Relaxed structures: SrSbO3

In SrSbO3, a fraction x of the Sb atoms was replaced by As. Every composition used one cell of 10 atoms with 2 of these sites, and the atoms and the lattice relaxed.

SrSbO3 (C2/m), relaxed in HSE06 (VASP):
{"group": "C2/m", "cell": {"a": 10.087, "b": 5.853, "c": 5.907, "beta": 124.9}, "sites": [["O", "4i", 0.2328, 0.5, 0.8227], ["O", "8j", 0.0507, 0.2609, 0.3183], ["Sb", "2a", 0, 0, 0], ["Sb", "2d", 0, 0.5, 0.5], ["Sr", "4i", 0.2474, 0, 0.7342]]}

Sr2SbAsO6 (C2/m), unstable to distortion according to a learned potential, relaxed in PBEsol (VASP):
{"group": "C2/m", "cell": {"a": 9.887, "b": 5.703, "c": 5.767, "beta": 125.47}, "sites": [["As", "2a", 0, 0, 0], ["O", "4i", 0.2434, 0.5, 0.8199], ["O", "8j", 0.0421, 0.254, 0.2995], ["Sb", "2d", 0, 0.5, 0.5], ["Sr", "4i", 0.2497, 0, 0.7413]]}

Sr2SbAsO6 (C2/m), unstable to distortion according to a learned potential, relaxed in r2SCAN (VASP):
{"group": "C2/m", "cell": {"a": 9.905, "b": 5.713, "c": 5.776, "beta": 125.48}, "sites": [["As", "2a", 0, 0, 0], ["O", "4i", 0.2424, 0.5, 0.8134], ["O", "8j", 0.0386, 0.2553, 0.2972], ["Sb", "2d", 0, 0.5, 0.5], ["Sr", "4i", 0.2497, 0, 0.7432]]}

SrAsO3 (C2/m), unstable to distortion according to a learned potential, relaxed in PBEsol (VASP):
{"group": "C2/m", "cell": {"a": 9.615, "b": 5.545, "c": 5.596, "beta": 125.41}, "sites": [["As", "2a", 0, 0, 0], ["As", "2d", 0, 0.5, 0.5], ["O", "4i", 0.2364, 0.5, 0.7857], ["O", "8j", 0.026, 0.2618, 0.2906], ["Sr", "4i", 0.2495, 0, 0.7472]]}

SrAsO3 (C2/m), unstable to distortion according to a learned potential, relaxed in r2SCAN (VASP):
{"group": "C2/m", "cell": {"a": 9.629, "b": 5.554, "c": 5.592, "beta": 125.4}, "sites": [["As", "2a", 0, 0, 0], ["As", "2d", 0, 0.5, 0.5], ["O", "4i", 0.2353, 0.5, 0.7756], ["O", "8j", 0.0209, 0.2636, 0.2864], ["Sr", "4i", 0.2496, 0, 0.7485]]}
